Relaxed structures: Cd3SeTe2

Films of Cd3SeTe2 with (100) faces were cut to different thicknesses. Each has the bulk's composition, and bare surfaces. Indices refer to the conventional cell of the ordered crystal (I-4m2). On the cubic axes of the simpler crystal in which Se and Te aren't told apart, (100) is of the type {110}. The in-plane lattice was held at the bulk's, and all atoms relaxed.

The (100) surface of Cd3SeTe2 (I-4m2), 6.7 Å film, relaxed in PBEsol (GPAW):
18
Lattice="4.4923 0 0 0 18.9228 0 0 0 17.4923" pbc="T T F"
Te 0 7.753 6.245
Te 0 1.683 6.273
Se 0 14.217 6.431
Cd 2.246 3.05 7.022
Cd 2.246 9.143 6.96
Cd 2.246 15.412 6.984
Cd 0 0.354 8.746
Se 2.246 4.991 8.746
Cd 0 6.488 8.746
Te 2.246 11.249 8.746
Cd 0 12.962 8.746
Te 2.246 17.552 8.746
Cd 2.246 3.05 10.47
Cd 2.246 9.143 10.533
Cd 2.246 15.412 10.509
Se 0 14.217 11.061
Te 0 1.683 11.219
Te 0 7.753 11.247
